Computed properties of PdPtGe2 (P21/c)

PdPtGe2 was built from PdGe (Pnma) by making a 2 + 2 superlattice of Pd and Pt (010) planes.

Method
We optimised the atoms and lattice with plane-wave PBE in GPAW, keeping the symmetry. For comparison we relaxed it with the machine-learned potential MACE-MPA-0.

Computing times, on virtual CPUs of a shared server
Method | k-points | One run
PBE (GPAW) | 6×5×5 | 3.4 min on 8 CPUs
MS2 (VASP) | 6×5×5 | not given
MACE-MPA-0 | n/a | under 1 s on 1 CPU
One run is the wall time to compute the 16-atom cell from scratch, at fixed geometry with those k-points, plus any analysis of its bands, orbitals and charges, which differs between methods.

The density of states is a broadened average over interpolated bands, and can be 20% or more from the value at the Fermi level itself. The k-mesh alone can make changes of about 3% in the density of states, so its trend here is hardly resolved.

Structure
The crystal is monoclinic (P21/c). Its primitive cell in extended XYZ format, in Å:
16
Lattice="0 -5.8176 0.0048 -6.2463 0 0 0 0.0061 -7.3602" pbc="T T T"
Ge -2.597 -1.081 -4.607
Ge -2.598 -1.091 -0.925
Ge -3.648 -4.72 -6.431
Ge -3.65 -4.731 -2.749
Ge -0.526 -3.989 -4.604
Ge -0.525 -4 -0.922
Ge -5.721 -1.812 -6.433
Ge -5.72 -1.822 -2.751
Pt -5.055 0.002 -4.601
Pt -1.191 -5.814 -2.755
Pt -4.314 -2.906 -4.598
Pt -1.932 -2.905 -2.757
Pd -5.042 -0.017 -0.913
Pd -1.204 -5.794 -6.442
Pd -4.327 -2.926 -0.911
Pd -1.919 -2.885 -6.445

Properties
Property | Method and value
Formation energy (eV/atom) | PBE gives −0.467, MACE-MPA-0 gives −0.477
Volume per atom (Å³) | PBE gives 16.72, MACE-MPA-0 gives 16.64
Bulk modulus (GPa) | MACE-MPA-0 gives 128
Density of states within 0.4 eV of E_F (states/eV per atom) | PBE gives 0.29

It has no band gap in PBE.

Stability
At 0 K, MACE-MPA-0 finds no imaginary vibration in a supercell of 64 atoms.